Relaxed structures: TiSnS

In TiSnS, every S atom was replaced by O, Se or Te. Each began in the structure of TiSnS, and the atoms and the lattice relaxed within its symmetry.

TiSnSe (P3m1), held on the lattice of TiSnS, relaxed in PBEsol:
{"group": "P3m1", "cell": {"a": 3.254, "c": 6.205}, "sites": [["Se", "1a", 0, 0, 0.0459], ["Sn", "1b", "1/3", "2/3", 0.6501], ["Ti", "1c", "2/3", "1/3", 0.3039]]}
